Relaxed structures: Nb4WCN4

In Nb4WCN4, every Nb atom was replaced by Ti, V or Ta. Each began in the structure of Nb4WCN4, and the atoms and the lattice relaxed within its symmetry.

Nb4WCN4 (P3m1), relaxed in LDA (VASP):
{"group": "P3m1", "cell": {"a": 2.933, "c": 14.269}, "sites": [["C", "1a", 0, 0, 0.2014], ["N", "1a", 0, 0, 0.4088], ["N", "1a", 0, 0, 0.5956], ["N", "1a", 0, 0, 0.7975], ["N", "1a", 0, 0, 0.9971], ["Nb", "1b", "1/3", "2/3", 0.1006], ["Nb", "1b", "1/3", "2/3", 0.3001], ["Nb", "1b", "1/3", "2/3", 0.6989], ["Nb", "1b", "1/3", "2/3", 0.8994], ["W", "1b", "1/3", "2/3", 0.5005]]}

Ti4WCN4 (P3m1), spin-polarized, relaxed in LDA (VASP) (doubtful):
{"group": "P3m1", "cell": {"a": 2.864, "c": 13.552}, "sites": [["C", "1a", 0, 0, 0.1982], ["N", "1a", 0, 0, 0.4047], ["N", "1a", 0, 0, 0.5991], ["N", "1a", 0, 0, 0.8017], ["N", "1a", 0, 0, 0.9969], ["Ti", "1b", "1/3", "2/3", 0.0974], ["Ti", "1b", "1/3", "2/3", 0.2928], ["Ti", "1b", "1/3", "2/3", 0.7067], ["Ti", "1b", "1/3", "2/3", 0.9013], ["W", "1b", "1/3", "2/3", 0.5013]]}

V4WCN4 (P3m1), relaxed in LDA (VASP):
{"group": "P3m1", "cell": {"a": 2.754, "c": 13.276}, "sites": [["C", "1a", 0, 0, 0.1967], ["N", "1a", 0, 0, 0.3979], ["N", "1a", 0, 0, 0.6065], ["N", "1a", 0, 0, 0.8022], ["N", "1a", 0, 0, 0.9972], ["V", "1b", "1/3", "2/3", 0.0972], ["V", "1b", "1/3", "2/3", 0.2935], ["V", "1b", "1/3", "2/3", 0.7064], ["V", "1b", "1/3", "2/3", 0.9015], ["W", "1b", "1/3", "2/3", 0.5009]]}

Ta4WCN4 (P3m1), relaxed in LDA (VASP):
{"group": "P3m1", "cell": {"a": 2.917, "c": 14.237}, "sites": [["C", "1a", 0, 0, 0.2013], ["N", "1a", 0, 0, 0.407], ["N", "1a", 0, 0, 0.5979], ["N", "1a", 0, 0, 0.7975], ["N", "1a", 0, 0, 0.9969], ["Ta", "1b", "1/3", "2/3", 0.101], ["Ta", "1b", "1/3", "2/3", 0.2998], ["Ta", "1b", "1/3", "2/3", 0.6989], ["Ta", "1b", "1/3", "2/3", 0.8994], ["W", "1b", "1/3", "2/3", 0.5003]]}

V4WCN4 (P3m1), held on the lattice of Nb4WCN4, relaxed in PBEsol (GPAW):
{"group": "P3m1", "cell": {"a": 2.93, "c": 14.24}, "sites": [["C", "1a", 0, 0, 0.1974], ["N", "1a", 0, 0, 0.4085], ["N", "1a", 0, 0, 0.6008], ["N", "1a", 0, 0, 0.7997], ["N", "1a", 0, 0, 0.9948], ["V", "1b", "1/3", "2/3", 0.097], ["V", "1b", "1/3", "2/3", 0.2905], ["V", "1b", "1/3", "2/3", 0.7071], ["V", "1b", "1/3", "2/3", 0.9015], ["W", "1b", "1/3", "2/3", 0.5027]]}

V4WCN4 (P3m1), held on the lattice of Nb4WCN4, relaxed in LDA (VASP):
{"group": "P3m1", "cell": {"a": 2.932, "c": 14.264}, "sites": [["C", "1a", 0, 0, 0.1971], ["N", "1a", 0, 0, 0.4094], ["N", "1a", 0, 0, 0.6013], ["N", "1a", 0, 0, 0.7994], ["N", "1a", 0, 0, 0.9944], ["V", "1b", "1/3", "2/3", 0.0964], ["V", "1b", "1/3", "2/3", 0.2896], ["V", "1b", "1/3", "2/3", 0.7075], ["V", "1b", "1/3", "2/3", 0.9015], ["W", "1b", "1/3", "2/3", 0.5032]]}
